Relaxed structures: MnCo2

Films of MnCo2 with (010) faces were cut to different thicknesses. Each has the bulk's composition, and bare surfaces. Indices refer to the conventional cell of the ordered crystal (Cmcm). On the hexagonal axes of the simpler crystal in which Mn and Co aren't told apart, (010) is of the type {10-10}. The in-plane lattice was held at the bulk's, and all atoms relaxed.

The (010) surface of MnCo2 (Cmcm), 6.3 Å film, spin-polarized, relaxed in PBEsol:
6
Lattice="3.8798 0 0 0 2.4222 0 0 0 17.9747" pbc="T T F"
Co 2.91 1.211 6.568
Mn 0.97 0 7.234
Co 2.91 0 8.646
Co 0.97 1.211 9.329
Mn 2.91 1.211 10.741
Co 0.97 0 11.407

The (010) surface of MnCo2 (Cmcm), 12.7 Å film, spin-polarized, relaxed in PBEsol:
12
Lattice="3.8798 0 0 0 2.4222 0 0 0 24.3228" pbc="T T F"
Co 2.91 1.211 6.54
Mn 0.97 0 7.238
Co 2.91 0 8.612
Co 0.97 1.211 9.323
Mn 2.91 1.211 10.739
Co 0.97 0 11.472
Co 2.91 0 12.851
Mn 0.97 1.211 13.584
Co 2.91 1.211 15
Co 0.97 0 15.71
Mn 2.91 0 17.085
Co 0.97 1.211 17.783

The (010) surface of MnCo2 (Cmcm), 19.0 Å film, spin-polarized, relaxed in PBEsol:
18
Lattice="3.8798 0 0 0 2.4222 0 0 0 30.671" pbc="T T F"
Co 2.91 1.211 6.536
Mn 0.97 0 7.236
Co 2.91 0 8.609
Co 0.97 1.211 9.318
Mn 2.91 1.211 10.737
Co 0.97 0 11.467
Co 2.91 0 12.845
Mn 0.97 1.211 13.586
Co 2.91 1.211 14.989
Co 0.97 0 15.682
Mn 2.91 0 17.085
Co 0.97 1.211 17.826
Co 2.91 1.211 19.203
Mn 0.97 0 19.934
Co 2.91 0 21.352
Co 0.97 1.211 22.062
Mn 2.91 1.211 23.435
Co 0.97 0 24.135
